Relaxed structures: In6GaN7

One point defect at a time was put into In6GaN7: In vacancy; H interstitial. The perfect cell has 28 atoms. Its lattice was held, and the atoms relaxed.

A neutral In vacancy in In6GaN7 (R-3), 28-atom cell, relaxed in r2SCAN:
27
Lattice="4.3018 -2.4836 5.3163 -4.3018 -2.4836 5.3163 0 -4.9673 -5.3163" pbc="T T T"
Ga -0.087 -5.03 -1.307
N 1.127 -6.243 -0.126
N 0.622 -3.201 -0.059
N -1.686 -5.178 0.01
N 4.123 -7.477 0.109
In -0.666 -6.725 1.23
In -3.692 -5.715 1.26
In 1.852 -4.604 1.305
In 1.28 -1.383 1.277
In -1.249 -3.485 1.398
In 2.444 -7.883 1.472
N 0.507 -8.097 2.506
N -3.204 -3.919 2.456
N 2.556 -2.874 2.636
N -2.489 -7.043 2.657
N 0.026 -4.933 2.684
N -0.414 -1.71 2.654
N 3.08 -6.102 2.759
In -1.212 -8.554 3.96
In 1.231 -6.444 4.02
In -1.844 -5.295 3.988
In 3.746 -4.236 3.978
In 0.569 -3.175 4.032
N -0.636 -6.836 5.251
N 1.771 -4.606 5.376
N -1.078 -3.809 5.496
Ga 0.079 -4.89 6.781

A neutral In vacancy in In6GaN7 (R-3), 28-atom cell, relaxed in PBEsol:
27
Lattice="4.2964 -2.4805 5.309 -4.2964 -2.4805 5.309 0 -4.9611 -5.309" pbc="T T T"
Ga -0.052 -4.992 -1.307
N 1.133 -6.236 -0.126
N 0.617 -3.214 -0.071
N -1.676 -5.169 0.012
N 4.114 -7.467 0.112
In -0.666 -6.716 1.226
In -3.685 -5.708 1.258
In 1.852 -4.604 1.308
In 1.277 -1.384 1.275
In -1.246 -3.481 1.396
In 2.438 -7.874 1.473
N 0.499 -8.084 2.5
N -3.201 -3.919 2.453
N 2.554 -2.872 2.628
N -0.41 -1.717 2.641
N -2.509 -7.038 2.677
N 0.027 -4.932 2.682
N 3.073 -6.09 2.753
In -1.209 -8.541 3.957
In 1.232 -6.437 4.014
In -1.841 -5.284 3.981
In 3.737 -4.23 3.975
In 0.571 -3.168 4.026
N -0.633 -6.815 5.25
N 1.765 -4.6 5.363
N -1.082 -3.803 5.49
Ga 0.07 -4.899 6.762

A neutral H interstitial in In6GaN7 (R-3), 28-atom cell, relaxed in r2SCAN:
29
Lattice="4.3018 -2.4836 5.3163 -4.3018 -2.4836 5.3163 0 -4.9673 -5.3163" pbc="T T T"
Ga -0.026 -4.989 -1.366
N 1.184 -6.379 -0.084
N -1.785 -5.359 -0.068
N 0.545 -3.288 -0.09
In 2.495 -7.811 1.294
In -0.636 -6.763 1.28
In -3.699 -5.726 1.307
In 1.777 -4.667 1.28
In -1.262 -3.557 1.299
In 1.213 -1.472 1.323
N 2.544 -2.881 2.53
N -0.015 -4.998 2.648
N -3.129 -3.838 2.56
N 0.564 -8.039 2.705
N -2.56 -7.137 2.677
N 3.099 -6.116 2.686
N -0.607 -1.734 2.7
In -1.286 -8.561 3.937
In -1.9 -5.378 3.927
In 3.699 -4.282 3.918
In 1.284 -6.366 4.007
In 0.588 -3.228 3.992
In -2.413 -2.187 4.014
N -0.616 -6.785 5.289
N 1.712 -4.619 5.4
N -1.211 -3.68 5.364
Ga -0.181 -5.248 6.407
H 0.629 -3.962 7.531
N -0.004 -5 10.581

A neutral H interstitial in In6GaN7 (R-3), 28-atom cell, relaxed in PBEsol:
29
Lattice="4.2964 -2.4805 5.309 -4.2964 -2.4805 5.309 0 -4.9611 -5.309" pbc="T T T"
Ga -0.022 -4.985 -1.365
N 1.18 -6.367 -0.092
N -1.782 -5.354 -0.067
N 0.539 -3.284 -0.092
In 2.493 -7.796 1.288
In -0.635 -6.758 1.277
In -3.694 -5.716 1.303
In 1.776 -4.662 1.277
In -1.261 -3.551 1.298
In 1.207 -1.473 1.32
N 2.541 -2.877 2.524
N -0.018 -4.991 2.644
N -3.134 -3.813 2.55
N 0.547 -8.021 2.697
N -2.565 -7.124 2.673
N 3.092 -6.106 2.683
N -0.609 -1.728 2.698
In -1.283 -8.551 3.926
In -1.898 -5.373 3.921
In 3.694 -4.276 3.91
In 1.282 -6.365 3.999
In 0.591 -3.226 3.982
In -2.4 -2.193 4.021
N -0.617 -6.779 5.28
N 1.69 -4.613 5.408
N -1.212 -3.68 5.357
Ga -0.174 -5.236 6.396
H 0.677 -3.977 7.547
N -0.006 -4.995 10.564
